Crystal record: Cs2MnNiI6 (P-3m1)

The starting structure is that of CsMnI3 (P6_3/mmc), with half of the Mn replaced by Ni in one ordered arrangement.

VASP relaxed the cell in PBE, with PBE PAW potentials (Mn_pv, Ni, I, Cs_sv), a 500 eV cutoff, Gaussian smearing of 0.02 eV. That geometry also served for the hybrid B3LYP (VASP). A copy was also relaxed with the machine-learned potential PET-OMat-S.

Computing times, on virtual CPUs of a shared server
Method | k-points | One run
PBE (VASP) | 4×4×4 | 2.6 min on 6 CPUs
B3LYP (VASP) | 2×2×2 | 8.1 min on 4 CPUs
PET-OMat-S | n/a | under 1 s on 1 CPU
One run is the wall time to compute the 10-atom cell from scratch, at fixed geometry with those k-points, plus any analysis of its bands, orbitals and charges, which differs between methods.

Spin-orbit coupling is left out of the properties listed below, though the crystal holds I. The formation energy's elemental references include the I2 molecule and antiferromagnetic fcc Mn. Bulk Cs2MnNiI6 was computed with one antiparallel order, which can lower its symmetry. At its relaxed geometry under PBE, the parallel order ends about 30 meV per magnetic atom higher, and no other order was tried.

The crystal is trigonal (P-3m1). Its primitive cell in extended XYZ format, in Å:
10
Lattice="7.1712 4.1403 0 -7.1712 4.1403 0 0 0 6.8795" pbc="T T T"
Mn 0 0 3.44
Ni 0 0 0
I -1.128 1.953 1.647
I 4.916 4.14 5.232
I 1.128 1.953 5.232
I -1.128 6.327 1.647
I -4.916 4.14 1.647
I 1.128 6.327 5.232
Cs -2.39 4.14 5.173
Cs 2.39 4.14 1.707

At 0 K, PET-OMat-S finds almost no stiffness against one strain.

Property | PBE | B3LYP | PET-OMat-S
Band gap (eV) | 0.57 | 2.57 | n/a
Formation energy (eV/atom) | −0.922 | n/a | −0.933
Spin moment per atom (μB) | 0.30 | 0.30 | n/a
Volume per atom (Å³) | 40.85 | n/a | 41.02

In PBE the valence edge is mainly I p and Mn d; the conduction edge is mainly Ni d. Local-orbital PBE in the program CP2K has no result, as it didn't converge within the allowed steps.